Relaxed structures: Pd2Au3Sn2

Films of Pd2Au3Sn2 with (100) faces were cut to different thicknesses. Each has the bulk's composition, and bare surfaces. Indices refer to the conventional cell of the ordered crystal (C2/m). The in-plane lattice was held at the bulk's, and all atoms relaxed.

The (100) surface of Pd2Au3Sn2 (C2/m), 4.6 Å film, relaxed in r2SCAN:
7
Lattice="7.825 0 0 0 3.548 0 0 0 16.878" pbc="T T F"
Au 6.651 0 6.808
Pd 4.608 1.774 7.158
Sn 2.612 0 7.56
Au 0.2 1.774 8.439
Sn 5.612 0 9.318
Pd 3.616 1.774 9.72
Au 1.573 0 10.07

The (100) surface of Pd2Au3Sn2 (C2/m), 4.6 Å film, relaxed in PBEsol:
7
Lattice="7.7235 0 0 0 3.4989 0 0 0 16.878" pbc="T T F"
Au 6.601 0 6.775
Pd 4.563 1.749 7.165
Sn 2.551 0 7.578
Au 0.197 1.749 8.439
Sn 5.567 0 9.3
Pd 3.555 1.749 9.713
Au 1.516 0 10.103

The (100) surface of Pd2Au3Sn2 (C2/m), 9.2 Å film, relaxed in r2SCAN:
14
Lattice="7.825 0 0 0 3.548 0 0 0 21.4868" pbc="T T F"
Sn 2.86 0 7.139
Au 7.128 0 7.108
Pd 4.962 1.774 7.214
Au 1.011 1.774 8.318
Sn 5.446 0 9.211
Pd 3.421 1.774 9.673
Au 1.374 0 10.656
Au 7.05 1.774 10.831
Pd 5.004 0 11.814
Sn 2.978 1.774 12.275
Au 7.413 0 13.169
Pd 3.462 0 14.272
Sn 5.564 1.774 14.348
Au 1.296 1.774 14.378

The (100) surface of Pd2Au3Sn2 (C2/m), 13.8 Å film, relaxed in r2SCAN:
21
Lattice="7.825 0 0 0 3.548 0 0 0 26.0957" pbc="T T F"
Sn 3.312 0 6.815
Au 7.462 0 7.194
Pd 5.316 1.774 7.261
Au 1.549 1.774 8.001
Sn 5.702 0 9.27
Pd 3.689 1.774 9.767
Au 1.458 0 10.271
Au 7.208 1.774 10.982
Pd 5.078 0 11.845
Sn 2.828 1.774 12.277
Au 0.4 0 13.048
Sn 5.796 1.774 13.819
Pd 3.546 0 14.251
Au 1.416 1.774 15.114
Au 7.166 0 15.824
Pd 4.935 1.774 16.329
Sn 2.922 0 16.826
Au 7.075 1.774 18.094
Pd 3.308 1.774 18.835
Au 1.162 0 18.901
Sn 5.312 0 19.281

The (100) surface of Pd2Au3Sn2 (C2/m), 13.8 Å film, relaxed in PBEsol:
21
Lattice="7.7235 0 0 0 3.4989 0 0 0 26.0957" pbc="T T F"
Au 7.261 0 7.012
Sn 3.121 0 7.15
Pd 5.171 1.749 7.251
Au 1.235 1.749 8.175
Sn 5.678 0 9.255
Pd 3.596 1.749 9.704
Au 1.454 0 10.376
Au 7.091 1.749 11.001
Pd 4.963 0 11.802
Sn 2.796 1.749 12.287
Au 0.394 0 13.048
Sn 5.716 1.749 13.808
Pd 3.549 0 14.294
Au 1.421 1.749 15.095
Au 7.058 0 15.72
Pd 4.916 1.749 16.391
Sn 2.835 0 16.84
Au 7.277 1.749 17.921
Pd 3.342 1.749 18.844
Sn 5.391 0 18.946
Au 1.251 0 19.084
